Relaxed structures: SrBiAs

One point defect at a time was put into SrBiAs: Sr vacancy; Bi vacancy; As-on-Bi antisite. The perfect cell has 30 atoms. Its lattice was held, and the atoms relaxed.

SrBiAs (Cmcm), relaxed in r2SCAN:
{"group": "Cmcm", "cell": {"a": 4.528, "b": 18.489, "c": 4.411}, "sites": [["As", "4c", 0, 0.4641, 0.75], ["Bi", "4c", 0, 0.2575, 0.25], ["Sr", "4c", 0, 0.0947, 0.75]]}

SrBiAs (Cmcm), relaxed in PBEsol:
{"group": "Cmcm", "cell": {"a": 4.518, "b": 17.996, "c": 4.35}, "sites": [["As", "4c", 0, 0.4617, 0.75], ["Bi", "4c", 0, 0.2591, 0.25], ["Sr", "4c", 0, 0.0939, 0.75]]}

SrBiAs (Cmcm), relaxed in r2SCAN+rVV10:
{"group": "Cmcm", "cell": {"a": 4.508, "b": 18.294, "c": 4.391}, "sites": [["As", "4c", 0, 0.4634, 0.25], ["Bi", "4c", 0, 0.2579, 0.75], ["Sr", "4c", 0, 0.0947, 0.25]]}

A neutral Sr vacancy in SrBiAs (Cmcm), 30-atom cell, relaxed in r2SCAN:
29
Lattice="-4.5281 0 -8.8215 9.0561 0 -4.4107 2.264 -9.2446 4.4107" pbc="T T T"
Sr -0.056 -1.755 -9.944
Sr 4.543 -1.62 -9.815
As 2.184 -0.66 -7.768
Bi 4.528 -4.776 -7.719
Bi 0.057 -4.74 -7.693
As -2.27 -0.653 -7.662
As 6.872 -0.66 -7.669
Sr 6.799 -7.486 -7.636
As 4.499 -8.568 -5.569
Bi -2.337 -4.43 -5.609
Sr 4.514 -1.62 -5.623
As 0 -8.61 -5.513
Bi 6.757 -4.335 -5.491
Sr 0 -1.751 -5.513
Bi 2.337 -4.43 -5.418
Bi 8.94 -5.056 -3.352
As 2.27 -0.653 -3.365
Sr 2.207 -7.517 -3.308
Bi 4.645 -5.056 -3.264
Bi -0.057 -4.74 -3.334
As 6.792 -0.757 -3.308
As 4.53 -8.557 -1.181
Bi 2.264 -4.53 -1.103
Bi 6.827 -4.335 -1.125
Sr 0.056 -1.755 -1.083
As -0.002 -8.557 -1.024
As 9.085 -8.568 -1.047
Sr 6.785 -7.486 1.019
Sr 2.321 -7.517 1.103

A neutral Sr vacancy in SrBiAs (Cmcm), 30-atom cell, relaxed in PBEsol:
29
Lattice="-4.518 0 -8.7003 9.0361 0 -4.3502 2.259 -8.9982 4.3502" pbc="T T T"
Sr 4.536 -1.55 -9.679
As 2.176 -0.687 -7.674
Sr 6.785 -7.295 -7.555
Bi 4.518 -4.667 -7.613
Bi 0.073 -4.623 -7.581
As 6.86 -0.687 -7.552
As -2.269 -0.659 -7.534
Bi -2.348 -4.294 -5.557
As 4.492 -8.284 -5.477
Sr 4.5 -1.55 -5.547
As 0 -8.352 -5.438
Bi 6.733 -4.188 -5.41
Sr 0 -1.688 -5.438
Bi 2.348 -4.294 -5.318
Sr 2.171 -7.328 -3.262
Bi 8.896 -5.02 -3.32
Bi -0.073 -4.623 -3.295
As 6.777 -0.773 -3.263
As 2.269 -0.659 -3.341
Bi 4.658 -5.02 -3.206
As 4.529 -8.265 -1.199
Bi 2.259 -4.41 -1.088
Bi 6.821 -4.188 -1.115
Sr 0.069 -1.702 -1.062
Sr 4.449 -1.702 -1.114
As -0.011 -8.265 -0.976
As 9.062 -8.284 -1.048
Sr 6.769 -7.295 1.03
Sr 2.347 -7.328 1.086

A neutral Sr vacancy in SrBiAs (Cmcm), 30-atom cell, relaxed in r2SCAN+rVV10:
29
Lattice="-4.5084 0 -8.7813 9.0169 0 -4.3907 2.2542 -9.147 4.3907" pbc="T T T"
Sr -0.055 -1.738 -9.899
Sr 4.523 -1.602 -9.772
Bi 0.059 -4.695 -7.655
Bi 4.508 -4.734 -7.684
As 2.18 -0.66 -7.734
Sr 6.77 -7.404 -7.61
As -2.262 -0.655 -7.621
As 6.837 -0.66 -7.634
Bi -2.333 -4.378 -5.59
Sr 4.494 -1.602 -5.596
As 0 -8.51 -5.488
As 4.486 -8.452 -5.532
Bi 6.725 -4.287 -5.465
Sr 0 -1.731 -5.488
Bi 2.333 -4.378 -5.386
As 2.262 -0.655 -3.356
Sr 2.186 -7.437 -3.291
Bi 8.889 -5.045 -3.339
Bi -0.059 -4.695 -3.322
As 6.763 -0.748 -3.293
Bi 4.636 -5.045 -3.247
As 4.52 -8.442 -1.186
As 9.039 -8.452 -1.054
Bi 2.254 -4.477 -1.098
Bi 6.8 -4.287 -1.121
Sr 0.055 -1.738 -1.077
As -0.011 -8.442 -1.01
Sr 6.755 -7.404 1.024
Sr 2.323 -7.437 1.096

A neutral Bi vacancy in SrBiAs (Cmcm), 30-atom cell, relaxed in r2SCAN (doubtful: the cells may differ in a second way, such as a distortion that only some of them made, so their differences needn't come from the stated change):
29
Lattice="-4.5281 0 -8.8215 9.0561 0 -4.4107 2.264 -9.2446 4.4107" pbc="T T T"
Sr 0 -1.754 -9.924
Sr 4.505 -1.735 -9.89
Bi 0.085 -4.687 -7.859
Sr 6.792 -7.5 -7.719
As 6.792 -0.844 -7.719
Bi 4.694 -4.708 -7.57
As 2.272 -0.752 -7.513
As -2.28 -0.456 -7.461
As 0.006 -8.743 -5.772
Bi -2.389 -4.55 -5.66
Sr -0.062 -1.802 -5.55
Bi 2.264 -4.55 -5.513
Sr 4.59 -1.802 -5.476
Bi 6.917 -4.55 -5.367
As 4.522 -8.743 -5.255
As 6.808 -0.456 -3.566
Bi -0.166 -4.708 -3.456
As 2.256 -0.752 -3.513
Sr 2.231 -7.469 -3.325
Sr 6.71 -7.444 -3.292
Bi 4.443 -4.687 -3.168
As 9.061 -8.505 -1.354
Bi 6.927 -4.554 -1.155
As 4.528 -8.447 -1.103
Bi 2.129 -4.554 -1.05
Sr 0.023 -1.735 -1.137
As -0.005 -8.505 -0.851
Sr 6.825 -7.469 1.119
Sr 2.346 -7.444 1.086

A neutral Bi vacancy in SrBiAs (Cmcm), 30-atom cell, relaxed in PBEsol:
29
Lattice="-4.518 0 -8.7003 9.0361 0 -4.3502 2.259 -8.9982 4.3502" pbc="T T T"
Sr 0 -1.735 -9.788
Sr 4.519 -1.686 -9.724
Bi 0.1 -4.648 -7.752
Sr 6.777 -7.306 -7.613
As -2.283 -0.677 -7.649
As 2.251 -0.685 -7.578
As 6.777 -0.686 -7.613
Bi 4.67 -4.603 -7.5
Bi -2.342 -4.373 -5.618
As 0 -8.301 -5.47
Sr -0.023 -1.714 -5.464
As 4.518 -8.301 -5.405
Bi 2.259 -4.372 -5.438
Sr 4.541 -1.714 -5.412
Bi 6.86 -4.373 -5.257
Bi -0.152 -4.603 -3.375
Sr 2.209 -7.288 -3.251
As 2.267 -0.685 -3.298
Sr 6.762 -7.279 -3.243
As 6.801 -0.677 -3.226
Bi 4.418 -4.648 -3.124
Bi 6.922 -4.403 -1.184
Sr -0.001 -1.686 -1.152
As -0.012 -8.326 -1.074
As 4.518 -8.271 -1.088
As 9.049 -8.326 -1.101
Bi 2.114 -4.403 -0.991
Sr 2.274 -7.279 1.068
Sr 6.827 -7.288 1.076

A neutral Bi vacancy in SrBiAs (Cmcm), 30-atom cell, relaxed in r2SCAN+rVV10 (doubtful: the cells may differ in a second way, such as a distortion that only some of them made, so their differences needn't come from the stated change):
29
Lattice="-4.5084 0 -8.7813 9.0169 0 -4.3907 2.2542 -9.147 4.3907" pbc="T T T"
Sr 0 -1.744 -9.879
Sr 4.486 -1.718 -9.851
Bi 0.088 -4.666 -7.818
Sr 6.763 -7.417 -7.684
As 6.763 -0.822 -7.684
Bi 4.669 -4.658 -7.544
As 2.261 -0.734 -7.511
As -2.27 -0.491 -7.516
As 0.005 -8.603 -5.691
Bi -2.376 -4.487 -5.646
Bi 2.254 -4.481 -5.488
Sr -0.054 -1.774 -5.528
Sr 4.563 -1.774 -5.449
As 4.503 -8.603 -5.286
Bi 6.884 -4.487 -5.331
As 2.248 -0.734 -3.466
As 6.779 -0.491 -3.461
Bi -0.161 -4.658 -3.433
Sr 2.214 -7.392 -3.307
Sr 6.707 -7.374 -3.277
Bi 4.421 -4.666 -3.159
As 9.024 -8.433 -1.302
Bi 6.9 -4.503 -1.162
As 4.508 -8.359 -1.098
Sr 0.023 -1.718 -1.126
Bi 2.117 -4.503 -1.033
As -0.007 -8.433 -0.893
Sr 2.31 -7.374 1.081
Sr 6.803 -7.392 1.111

A neutral As-on-Bi antisite in SrBiAs (Cmcm), 30-atom cell, relaxed in r2SCAN (doubtful: the cells may differ in a second way, such as a distortion that only some of them made, so their differences needn't come from the stated change):
30
Lattice="-4.5281 0 -8.8215 9.0561 0 -4.4107 2.264 -9.2446 4.4107" pbc="T T T"
Sr 4.517 -1.778 -10.017
Sr 0 -1.74 -9.924
Bi 0.028 -4.672 -7.771
Sr 6.792 -7.5 -7.719
Bi 4.592 -4.713 -7.676
As 6.792 -0.84 -7.719
As 2.288 -0.729 -7.513
As -2.255 -0.489 -7.525
As -0.02 -8.733 -5.765
Bi -2.358 -4.565 -5.637
Bi 2.264 -4.572 -5.513
Sr -0.043 -1.796 -5.532
Sr 4.571 -1.796 -5.495
Bi 6.886 -4.565 -5.39
As 4.548 -8.733 -5.262
As 2.24 -0.729 -3.514
As 6.783 -0.489 -3.502
Bi -0.064 -4.713 -3.351
Sr 2.253 -7.482 -3.335
Sr 6.815 -7.421 -3.309
Bi 4.5 -4.672 -3.256
As 9.056 -4.637 -3.308
As 9.05 -8.55 -1.3
Bi 6.916 -4.549 -1.155
As 4.528 -8.427 -1.103
Bi 2.14 -4.549 -1.051
Sr 0.011 -1.778 -1.01
As 0.006 -8.55 -0.906
Sr 6.804 -7.482 1.129
Sr 2.241 -7.421 1.103

A neutral As-on-Bi antisite in SrBiAs (Cmcm), 30-atom cell, relaxed in PBEsol:
30
Lattice="-4.518 0 -8.7003 9.0361 0 -4.3502 2.259 -8.9982 4.3502" pbc="T T T"
Sr 0 -1.714 -9.788
Sr 4.525 -1.708 -9.819
Bi 0.03 -4.645 -7.669
Sr 6.777 -7.306 -7.613
Bi 4.589 -4.634 -7.561
As -2.256 -0.675 -7.648
As 2.272 -0.682 -7.583
As 6.777 -0.708 -7.613
Bi -2.353 -4.374 -5.574
As -0.013 -8.298 -5.481
As 4.531 -8.298 -5.394
Bi 2.259 -4.353 -5.438
Sr -0.013 -1.705 -5.445
Sr 4.531 -1.705 -5.43
Bi 6.871 -4.374 -5.301
Sr 2.24 -7.295 -3.265
Sr 6.855 -7.252 -3.254
Bi -0.071 -4.634 -3.315
As 9.036 -4.648 -3.263
As 2.246 -0.682 -3.292
Bi 4.488 -4.645 -3.206
As 6.774 -0.675 -3.228
As -0.004 -8.344 -1.09
As 4.518 -8.266 -1.088
As 9.04 -8.344 -1.085
Bi 6.91 -4.378 -1.14
Sr -0.007 -1.708 -1.057
Bi 2.126 -4.378 -1.035
Sr 2.181 -7.252 1.079
Sr 6.796 -7.295 1.09

A neutral As-on-Bi antisite in SrBiAs (Cmcm), 30-atom cell, relaxed in r2SCAN+rVV10 (doubtful: the cells may differ in a second way, such as a distortion that only some of them made, so their differences needn't come from the stated change):
30
Lattice="-4.5084 0 -8.7813 9.0169 0 -4.3907 2.2542 -9.147 4.3907" pbc="T T T"
Sr 4.501 -1.756 -9.964
Sr 0 -1.729 -9.879
Sr 6.763 -7.417 -7.684
Bi 0.027 -4.65 -7.734
As 6.763 -0.811 -7.684
Bi 4.572 -4.667 -7.641
As -2.247 -0.525 -7.572
As 2.277 -0.714 -7.52
As -0.019 -8.589 -5.682
Bi -2.347 -4.501 -5.614
Bi 2.254 -4.495 -5.488
Sr -0.035 -1.766 -5.509
Sr 4.543 -1.766 -5.467
Bi 6.855 -4.501 -5.363
As 4.527 -8.589 -5.295
As 2.231 -0.714 -3.457
As 6.755 -0.525 -3.404
Sr 2.237 -7.403 -3.316
Sr 6.807 -7.35 -3.292
Bi -0.063 -4.667 -3.336
As 9.017 -4.624 -3.293
Bi 4.481 -4.65 -3.242
As 9.015 -8.475 -1.247
As 4.508 -8.351 -1.098
Bi 2.133 -4.492 -1.05
Bi 6.884 -4.492 -1.145
Sr 0.007 -1.756 -1.013
As 0.002 -8.475 -0.949
Sr 2.21 -7.35 1.096
Sr 6.78 -7.403 1.121
